Relaxed structures: Ga4AsSb3

In Ga4AsSb3, every Ga atom was replaced by Al or In. Each began in the structure of Ga4AsSb3, and the atoms and the lattice relaxed within its symmetry.

Al4AsSb3 (R3m), relaxed in LDA (CP2K):
{"group": "R3m", "cell": {"a": 4.236, "c": 82.911}, "sites": [["Al", "3a", 0, 0, 0.1262], ["Al", "3a", 0, 0, 0.25], ["Al", "3a", 0, 0, 0.3738], ["Al", "3a", 0, 0, 0.5024], ["Al", "3a", 0, 0, 0.6262], ["Al", "3a", 0, 0, 0.75], ["Al", "3a", 0, 0, 0.8738], ["Al", "3a", 0, 0, 0.9976], ["As", "3a", 0, 0, 0.5319], ["As", "3a", 0, 0, 0.6558], ["Sb", "3a", 0, 0, 0.0294], ["Sb", "3a", 0, 0, 0.158], ["Sb", "3a", 0, 0, 0.2818], ["Sb", "3a", 0, 0, 0.4056], ["Sb", "3a", 0, 0, 0.7818], ["Sb", "3a", 0, 0, 0.9056]]}

In4AsSb3 (R3m), relaxed in PBEsol (VASP):
{"group": "R3m", "cell": {"a": 4.541, "c": 88.826}, "sites": [["As", "3a", 0, 0, 0.5321], ["As", "3a", 0, 0, 0.6559], ["In", "3a", 0, 0, 0.1262], ["In", "3a", 0, 0, 0.25], ["In", "3a", 0, 0, 0.3738], ["In", "3a", 0, 0, 0.5024], ["In", "3a", 0, 0, 0.6262], ["In", "3a", 0, 0, 0.75], ["In", "3a", 0, 0, 0.8738], ["In", "3a", 0, 0, 0.9975], ["Sb", "3a", 0, 0, 0.0295], ["Sb", "3a", 0, 0, 0.1579], ["Sb", "3a", 0, 0, 0.2817], ["Sb", "3a", 0, 0, 0.4056], ["Sb", "3a", 0, 0, 0.7817], ["Sb", "3a", 0, 0, 0.9056]]}

In4AsSb3 (R3m), relaxed in LDA (CP2K):
{"group": "R3m", "cell": {"a": 4.503, "c": 88.038}, "sites": [["As", "3a", 0, 0, 0.3441], ["As", "3a", 0, 0, 0.4679], ["In", "3a", 0, 0, 0.0024], ["In", "3a", 0, 0, 0.1262], ["In", "3a", 0, 0, 0.25], ["In", "3a", 0, 0, 0.3739], ["In", "3a", 0, 0, 0.4977], ["In", "3a", 0, 0, 0.6261], ["In", "3a", 0, 0, 0.75], ["In", "3a", 0, 0, 0.8738], ["Sb", "3a", 0, 0, 0.0943], ["Sb", "3a", 0, 0, 0.2183], ["Sb", "3a", 0, 0, 0.5944], ["Sb", "3a", 0, 0, 0.7183], ["Sb", "3a", 0, 0, 0.8422], ["Sb", "3a", 0, 0, 0.9705]]}

In4AsSb3 (R3m), held on the lattice of Ga4AsSb3, relaxed in PBEsol (VASP):
{"group": "R3m", "cell": {"a": 4.252, "c": 83.065}, "sites": [["As", "3a", 0, 0, 0.5328], ["As", "3a", 0, 0, 0.6564], ["In", "3a", 0, 0, 0.1264], ["In", "3a", 0, 0, 0.25], ["In", "3a", 0, 0, 0.3736], ["In", "3a", 0, 0, 0.5028], ["In", "3a", 0, 0, 0.6264], ["In", "3a", 0, 0, 0.75], ["In", "3a", 0, 0, 0.8734], ["In", "3a", 0, 0, 0.9969], ["Sb", "3a", 0, 0, 0.0289], ["Sb", "3a", 0, 0, 0.1581], ["Sb", "3a", 0, 0, 0.2817], ["Sb", "3a", 0, 0, 0.4053], ["Sb", "3a", 0, 0, 0.7817], ["Sb", "3a", 0, 0, 0.9054]]}

In4AsSb3 (R3m), held on the lattice of Ga4AsSb3, relaxed in LDA (CP2K):
{"group": "R3m", "cell": {"a": 4.217, "c": 82.337}, "sites": [["As", "3a", 0, 0, 0.5328], ["As", "3a", 0, 0, 0.6564], ["In", "3a", 0, 0, 0.1264], ["In", "3a", 0, 0, 0.25], ["In", "3a", 0, 0, 0.3736], ["In", "3a", 0, 0, 0.5027], ["In", "3a", 0, 0, 0.6263], ["In", "3a", 0, 0, 0.75], ["In", "3a", 0, 0, 0.8735], ["In", "3a", 0, 0, 0.997], ["Sb", "3a", 0, 0, 0.029], ["Sb", "3a", 0, 0, 0.1581], ["Sb", "3a", 0, 0, 0.2817], ["Sb", "3a", 0, 0, 0.4053], ["Sb", "3a", 0, 0, 0.7817], ["Sb", "3a", 0, 0, 0.9054]]}
